Crystal record: Y3Lu3Ru4Ni2 (I4/mmm)

This crystal was derived from Y3Ru2Ni (P4/mmm) by replacing 50% of the Y by Lu in an ordered pattern.

How was it computed?
Structure relaxed by r2SCAN in a DFT program. Relaxed separately: the hybrid HSE06, PBEsol and the machine-learned potential PET-OMat-S.

Computing times, on virtual CPUs of a shared AMD EPYC server
Method | k-points | One run
r2SCAN | 7×7×7 | 2 min on 1 CPU
PBEsol | 7×7×7 | 72 s on 1 CPU
r2SCAN (second run) | 7×7×7 | 66 s on 1 CPU
HSE06 | 7×7×7 | 83 s on 16 CPUs
HISS | 7×7×7 | 98 s on 16 CPUs
PET-OMat-S | n/a | under 1 s on 1 CPU
One run is the wall time to compute the 12-atom cell from scratch, at fixed geometry with those k-points, plus any analysis of its bands, orbitals and charges, which differs between methods.

The properties listed below are for a state with no moment on Ni. HSE06 tends to make a metal's bands too wide and its moments too large, so a GGA is often nearer to measurement. The density of states is a broadened average over interpolated bands, and can be 20% or more from the value at the Fermi level itself.

Where are the atoms?
Tetragonal, I4/mmm (No. 139), with a = 4.758 Å, c = 19.808 Å
Ni 4d (0, 1/2, 1/4)
Y 2a (0, 0, 0), 4e (0, 0, 0.3328)
Lu 2b (0, 0, 1/2), 4e (0, 0, 0.1657)
Ru 8g (0, 1/2, 0.0865)

What is known of its stability?
At 0 K, PBEsol finds no imaginary vibration at the zone centre. Its r2SCAN energy of mixing from Y3Ru2Ni and Lu3Ru2Ni in the P4/mmm structure is +7 meV/atom.

What does the calculation predict?
Property | Method and value
Formation energy (eV/atom) | r2SCAN gives −0.425, HSE06 gives −0.512, PBEsol gives −0.367, PET-OMat-S gives −0.405
Volume per atom (Å³) | r2SCAN gives 18.69, HSE06 gives 18.80, PBEsol gives 18.16, PET-OMat-S gives 18.90
Bulk modulus (GPa) | r2SCAN gives 115, PBEsol gives 120, PET-OMat-S gives 105
Density of states within 0.4 eV of E_F (states/eV per atom) | r2SCAN gives 0.49, HSE06 gives 0.37, PBEsol gives 0.55
Shear modulus (GPa) | r2SCAN gives 53, PBEsol gives 54, PET-OMat-S gives 45
Debye temperature from elasticity (K) | r2SCAN gives 292, PBEsol gives 293, PET-OMat-S gives 270

It has no band gap in r2SCAN. It has none in HSE06 or HISS either.